Relaxed structures: LaAs

Films of LaAs with (001) faces were cut to different thicknesses. Each has the bulk's composition, and bare surfaces. The in-plane lattice was held at the bulk's, and all atoms relaxed.

The (001) surface of LaAs (Fm-3m), 6.1 Å film, relaxed in PBEsol:
4
Lattice="4.3205 0 0 0 4.3205 0 0 0 16.0552" pbc="T T F"
As 0 0 6.537
La 2.16 2.16 6.573
La 0 0 9.482
As 2.16 2.16 9.518

The (001) surface of LaAs (Fm-3m), 9.2 Å film, relaxed in PBEsol:
6
Lattice="4.3205 0 0 0 4.3205 0 0 0 19.1104" pbc="T T F"
As 0 0 6.527
La 2.16 2.16 6.581
La 0 0 9.555
As 2.16 2.16 9.555
La 2.16 2.16 12.529
As 0 0 12.583

The (001) surface of LaAs (Fm-3m), 12.2 Å film, relaxed in PBEsol:
8
Lattice="4.3205 0 0 0 4.3205 0 0 0 22.1656" pbc="T T F"
As 0 0 6.529
La 2.16 2.16 6.577
As 2.16 2.16 9.55
La 0 0 9.557
As 0 0 12.616
La 2.16 2.16 12.608
La 0 0 15.589
As 2.16 2.16 15.636

The (001) surface of LaAs (Fm-3m), 15.3 Å film, relaxed in PBEsol:
10
Lattice="4.3205 0 0 0 4.3205 0 0 0 25.2208" pbc="T T F"
As 0 0 6.528
La 2.16 2.16 6.579
La 0 0 9.557
As 2.16 2.16 9.55
As 0 0 12.61
La 2.16 2.16 12.61
La 0 0 15.664
As 2.16 2.16 15.67
La 2.16 2.16 18.642
As 0 0 18.692
